Relaxed structures: NbMo3Se6Te2

One point defect at a time was put into NbMo3Se6Te2: Te vacancy (site 2 of 2); Se interstitial. The perfect cell has 36 atoms. Its lattice was held, and the atoms relaxed.

NbMo3Se6Te2 (P3m1), relaxed in r2SCAN+rVV10:
{"group": "P3m1", "cell": {"a": 3.403, "c": 26.569}, "sites": [["Mo", "1b", "1/3", "2/3", 0.3807], ["Mo", "1b", "1/3", "2/3", 0.8659], ["Mo", "1c", "2/3", "1/3", 0.1229], ["Nb", "1c", "2/3", "1/3", 0.6241], ["Se", "1b", "1/3", "2/3", 0.0623], ["Se", "1b", "1/3", "2/3", 0.5607], ["Se", "1b", "1/3", "2/3", 0.6873], ["Se", "1c", "2/3", "1/3", 0.3196], ["Se", "1c", "2/3", "1/3", 0.4419], ["Se", "1c", "2/3", "1/3", 0.8056], ["Te", "1b", "1/3", "2/3", 0.1929], ["Te", "1c", "2/3", "1/3", 0.9361]]}

NbMo3Se6Te2 (P3m1), relaxed in rVV10:
{"group": "P3m1", "cell": {"a": 3.454, "c": 26.65}, "sites": [["Mo", "1b", "1/3", "2/3", 0.1342], ["Mo", "1b", "1/3", "2/3", 0.6191], ["Mo", "1c", "2/3", "1/3", 0.8771], ["Nb", "1c", "2/3", "1/3", 0.3761], ["Se", "1b", "1/3", "2/3", 0.3119], ["Se", "1b", "1/3", "2/3", 0.4403], ["Se", "1b", "1/3", "2/3", 0.9386], ["Se", "1c", "2/3", "1/3", 0.1954], ["Se", "1c", "2/3", "1/3", 0.557], ["Se", "1c", "2/3", "1/3", 0.6812], ["Te", "1b", "1/3", "2/3", 0.806], ["Te", "1c", "2/3", "1/3", 0.063]]}

A neutral Te vacancy (site 2 of 2) in NbMo3Se6Te2 (P3m1), 36-atom cell, relaxed in r2SCAN+rVV10:
{"group": "P31m", "cell": {"a": 5.895, "c": 26.569}, "sites": [["Mo", "1a", 0, 0, 0.8778], ["Mo", "2b", "1/3", "2/3", 0.878], ["Mo", "3c", 0, 0.6657, 0.1337], ["Mo", "3c", 0, 0.6667, 0.6194], ["Nb", "1a", 0, 0, 0.376], ["Nb", "2b", "1/3", "2/3", 0.3758], ["Se", "1a", 0, 0, 0.1918], ["Se", "1a", 0, 0, 0.5581], ["Se", "1a", 0, 0, 0.6805], ["Se", "2b", "1/3", "2/3", 0.1943], ["Se", "2b", "1/3", "2/3", 0.5581], ["Se", "2b", "1/3", "2/3", 0.6805], ["Se", "3c", 0, 0.6665, 0.4393], ["Se", "3c", 0, 0.6669, 0.3126], ["Se", "3c", 0, 0.6672, 0.9385], ["Te", "2b", "1/3", "2/3", 0.0629], ["Te", "3c", 0, 0.6665, 0.8078]]}

A neutral Te vacancy (site 2 of 2) in NbMo3Se6Te2 (P3m1), 36-atom cell, relaxed in rVV10:
{"group": "P31m", "cell": {"a": 5.983, "c": 26.65}, "sites": [["Mo", "1a", 0, 0, 0.1219], ["Mo", "2b", "1/3", "2/3", 0.1218], ["Mo", "3c", 0, 0.3333, 0.3807], ["Mo", "3c", 0, 0.3344, 0.8666], ["Nb", "1a", 0, 0, 0.624], ["Nb", "2b", "1/3", "2/3", 0.6242], ["Se", "1a", 0, 0, 0.3186], ["Se", "1a", 0, 0, 0.4428], ["Se", "1a", 0, 0, 0.8075], ["Se", "2b", "1/3", "2/3", 0.3186], ["Se", "2b", "1/3", "2/3", 0.4428], ["Se", "2b", "1/3", "2/3", 0.8051], ["Se", "3c", 0, 0.3328, 0.0604], ["Se", "3c", 0, 0.333, 0.6884], ["Se", "3c", 0, 0.3335, 0.5599], ["Te", "2b", "1/3", "2/3", 0.9384], ["Te", "3c", 0, 0.3335, 0.1929]]}

A neutral Se interstitial in NbMo3Se6Te2 (P3m1), 36-atom cell, relaxed in r2SCAN+rVV10:
37
Lattice="5.1048 2.9473 0 5.1048 -2.9473 0 0 0 -26.5695" pbc="T T T"
Se 1.703 0.666 -25.535
Se 5.103 0.666 -25.535
Se 8.508 0.672 -25.498
Mo 5.172 -1.267 -23.921
Mo 3.403 1.58 -23.919
Mo 6.739 1.681 -23.921
Se 8.508 0.677 -22.473
Te 1.707 0.66 -22.001
Te 5.1 0.66 -22.001
Te 8.508 0.16 -19.918
Se 1.705 -0.591 -17.581
Se 5.102 -0.591 -17.581
Se 8.508 -0.595 -17.4
Mo 6.737 -1.612 -15.921
Mo 3.403 -1.502 -15.912
Mo 5.174 1.335 -15.921
Se 1.699 -0.595 -14.283
Se 5.108 -0.595 -14.283
Se 8.508 -0.6 -14.349
Se 3.403 -1.738 -11.504
Se 6.808 -1.734 -11.502
Se 5.103 1.213 -11.502
Nb 1.703 -0.76 -9.837
Nb 5.104 -0.76 -9.837
Nb 8.508 -0.76 -9.835
Se 3.403 -1.749 -8.173
Se 6.806 -1.75 -8.174
Se 5.106 1.198 -8.174
Se 5.105 -1.182 -5.358
Se 3.403 1.765 -5.358
Se 6.806 1.765 -5.358
Mo 1.702 0.781 -3.773
Mo 5.104 0.781 -3.773
Mo 8.508 0.78 -3.774
Te 5.104 -1.191 -1.928
Te 3.403 1.759 -1.927
Te 6.808 1.756 -1.928

A neutral Se interstitial in NbMo3Se6Te2 (P3m1), 36-atom cell, relaxed in rVV10:
37
Lattice="5.1814 2.9915 0 5.1814 -2.9915 0 0 0 -26.6498" pbc="T T T"
Se 1.73 0.738 -25.632
Se 5.179 0.738 -25.632
Se 8.636 0.746 -25.571
Mo 5.278 -1.207 -23.984
Mo 3.454 1.639 -23.982
Mo 6.812 1.785 -23.984
Se 8.636 0.758 -22.554
Te 1.732 0.735 -22.015
Te 5.176 0.735 -22.015
Te 8.636 0.2 -19.982
Se 1.73 -0.667 -17.676
Se 5.179 -0.667 -17.676
Se 8.636 -0.68 -17.462
Mo 6.826 -1.709 -15.979
Mo 3.454 -1.58 -15.971
Mo 5.264 1.282 -15.979
Se 8.636 -0.676 -14.387
Se 1.725 -0.669 -14.313
Se 5.184 -0.669 -14.313
Se 3.454 -1.805 -11.561
Se 6.911 -1.799 -11.559
Se 5.179 1.193 -11.559
Nb 1.728 -0.81 -9.871
Nb 5.181 -0.81 -9.871
Nb 8.636 -0.81 -9.867
Se 3.454 -1.813 -8.182
Se 6.908 -1.814 -8.183
Se 5.182 1.177 -8.183
Se 5.182 -1.162 -5.39
Se 3.454 1.828 -5.391
Se 6.908 1.829 -5.39
Mo 1.728 0.83 -3.779
Mo 5.18 0.83 -3.779
Mo 8.636 0.828 -3.782
Te 5.179 -1.171 -1.908
Te 3.454 1.825 -1.906
Te 6.911 1.82 -1.908
